Relaxed structures: TaNbCN

In TaNbCN, every Nb atom was replaced by V or Ru. Each began in the structure of TaNbCN, and the atoms and the lattice relaxed within its symmetry.

TaNbCN (P3m1), relaxed in PBEsol (our DFT code):
{"group": "P3m1", "cell": {"a": 3.243, "c": 5.85}, "sites": [["C", "1a", 0, 0, 0.8691], ["N", "1c", "2/3", "1/3", 0.3608], ["Nb", "1a", 0, 0, 0.5219], ["Ta", "1c", "2/3", "1/3", 0.0182]]}

TaNbCN (P3m1), relaxed in WC (Quantum ESPRESSO):
{"group": "P3m1", "cell": {"a": 3.251, "c": 5.856}, "sites": [["C", "1a", 0, 0, 0.8691], ["N", "1c", "2/3", "1/3", 0.3614], ["Nb", "1a", 0, 0, 0.5215], ["Ta", "1c", "2/3", "1/3", 0.0181]]}

TaNbCN (P3m1), relaxed in LDA (SIESTA):
{"group": "P3m1", "cell": {"a": 3.225, "c": 5.832}, "sites": [["C", "1a", 0, 0, 0.8702], ["N", "1c", "2/3", "1/3", 0.3598], ["Nb", "1a", 0, 0, 0.5215], ["Ta", "1c", "2/3", "1/3", 0.0186]]}

TaVCN (P-6m2), relaxed in PBEsol (our DFT code):
{"group": "P-6m2", "cell": {"a": 3.562, "c": 4.179}, "sites": [["C", "1f", "2/3", "1/3", 0.5], ["N", "1c", "1/3", "2/3", 0], ["Ta", "1d", "1/3", "2/3", 0.5], ["V", "1e", "2/3", "1/3", 0]]}

TaVCN (P-6m2), relaxed in WC (Quantum ESPRESSO):
{"group": "P-6m2", "cell": {"a": 3.568, "c": 4.187}, "sites": [["C", "1f", "2/3", "1/3", 0.5], ["N", "1c", "1/3", "2/3", 0], ["Ta", "1d", "1/3", "2/3", 0.5], ["V", "1e", "2/3", "1/3", 0]]}

TaVCN (P-6m2), relaxed in LDA (SIESTA):
{"group": "P-6m2", "cell": {"a": 3.544, "c": 4.16}, "sites": [["C", "1f", "2/3", "1/3", 0.5], ["N", "1c", "1/3", "2/3", 0], ["Ta", "1d", "1/3", "2/3", 0.5], ["V", "1e", "2/3", "1/3", 0]]}

TaRuCN (P3m1), unstable to distortion according to a learned potential, relaxed in PBEsol (our DFT code):
{"group": "P3m1", "cell": {"a": 3.309, "c": 5.267}, "sites": [["C", "1a", 0, 0, 0.8682], ["N", "1c", "2/3", "1/3", 0.4041], ["Ru", "1a", 0, 0, 0.4707], ["Ta", "1c", "2/3", "1/3", 0.027]]}

TaRuCN (P3m1), unstable to distortion according to a learned potential, relaxed in WC (Quantum ESPRESSO):
{"group": "P3m1", "cell": {"a": 3.317, "c": 5.275}, "sites": [["C", "1a", 0, 0, 0.8685], ["N", "1c", "2/3", "1/3", 0.4042], ["Ru", "1a", 0, 0, 0.4708], ["Ta", "1c", "2/3", "1/3", 0.0265]]}

TaRuCN (P3m1), unstable to distortion according to a learned potential, relaxed in LDA (SIESTA):
{"group": "P3m1", "cell": {"a": 3.302, "c": 5.222}, "sites": [["C", "1a", 0, 0, 0.8695], ["N", "1c", "2/3", "1/3", 0.4036], ["Ru", "1a", 0, 0, 0.4714], ["Ta", "1c", "2/3", "1/3", 0.0255]]}

TaVCN (P3m1), held on the lattice of TaNbCN, spin-polarized, relaxed in PBEsol (our DFT code):
{"group": "P3m1", "cell": {"a": 3.243, "c": 5.85}, "sites": [["C", "1a", 0, 0, 0.858], ["N", "1c", "2/3", "1/3", 0.3798], ["Ta", "1c", "2/3", "1/3", 0.0227], ["V", "1a", 0, 0, 0.5096]]}

TaVCN (P3m1), held on the lattice of TaNbCN, spin-polarized, relaxed in WC (Quantum ESPRESSO):
{"group": "P3m1", "cell": {"a": 3.251, "c": 5.856}, "sites": [["C", "1a", 0, 0, 0.8581], ["N", "1c", "2/3", "1/3", 0.3804], ["Ta", "1c", "2/3", "1/3", 0.0224], ["V", "1a", 0, 0, 0.5092]]}

TaVCN (P3m1), held on the lattice of TaNbCN, spin-polarized, relaxed in LDA (SIESTA) (doubtful):
{"group": "P3m1", "cell": {"a": 3.224, "c": 5.835}, "sites": [["C", "1a", 0, 0, 0.8563], ["N", "1c", "2/3", "1/3", 0.3792], ["Ta", "1c", "2/3", "1/3", 0.0232], ["V", "1a", 0, 0, 0.5113]]}
